Crystal record: Mo5MnRu10B4 (P4/m)

The starting structure is that of Nb5Ru10NiB4 (P4/m), with Ni replaced by Mn, and Nb replaced by Mo.

Method
VASP relaxed the atoms and the lattice in PBE, with PBE PAW potentials (B, Mn_pv, Mo_pv, Ru_pv), a 520 eV cutoff, Gaussian smearing of 0.1 eV and 3×3×9 k-points along the computed cell's own vectors. The spins are collinear and spin–orbit coupling is left out, so no moment has an orbital part. An atom's moment is the part within a sphere round it, so the atoms' moments needn't add up to the cell's. In a test, such moments on V to Ni lay typically 0.2 to 0.4 μB from measured ordered moments.

Computing times, on virtual CPUs of a shared Intel Xeon server
Method | k-points | Work | Runs | Total CPU time
PBE (VASP) | 3×3×9 | 1 cell of 20 atoms, relaxed | 2 | 58 min
A total includes any relaxation, mostly from another method's geometry, and further runs for band edges, spin states, other properties or references, whose cells and meshes can differ.

A machine-learned potential finds that the relaxed structure, once disturbed, distorts and gains about 7 meV per atom or more. The PBE formation energy is against the pure elements, each relaxed by the same method, and has no fitted corrections. In a test on known compounds, such values lay typically 0.05 eV per atom from measured enthalpies, and over 0.18 in one case of ten. It doesn't show whether the crystal is stable against other compounds.

Results
Property | Method and value
Net spin moment of the 20-atom cell | PBE gives 3.93 μB
Formation energy | PBE gives −0.152 eV/atom
Volume | PBE gives 12.77 Å³ per atom

In PBE the state given has parallel spins, and no gap or one of under 0.1 eV. Its spins started with sizes of 4 μB on Mn. The crystal was relaxed from a start with parallel spins. No other order was tried, so the true one is left open. The relaxation kept the symmetry of the atoms and their starting spins. Any distortions of under 0.02 Å were then averaged out.

Structure
The crystal is tetragonal, P4/m (No. 83), with a = 9.386 Å, c = 2.900 Å. These and the sites are of the conventional cell, and the computed one has 20 atoms.

Element | Site | Position | Spin moment in PBE (μB)
B | 4j | 0.3827, 0.1282, 0 | 0.01
Mn | 1c | 1/2, 1/2, 0 | 3.23
Mo | 4j | 0.1802, 0.3231, 0 | 0.11
Mo | 1a | 0, 0, 0 | −0.01
Ru | 2f | 0, 1/2, 1/2 | −0.03
Ru | 4k | 0.4302, 0.2853, 1/2 | 0.05
Ru | 4k | 0.2209, 0.0740, 1/2 | −0.01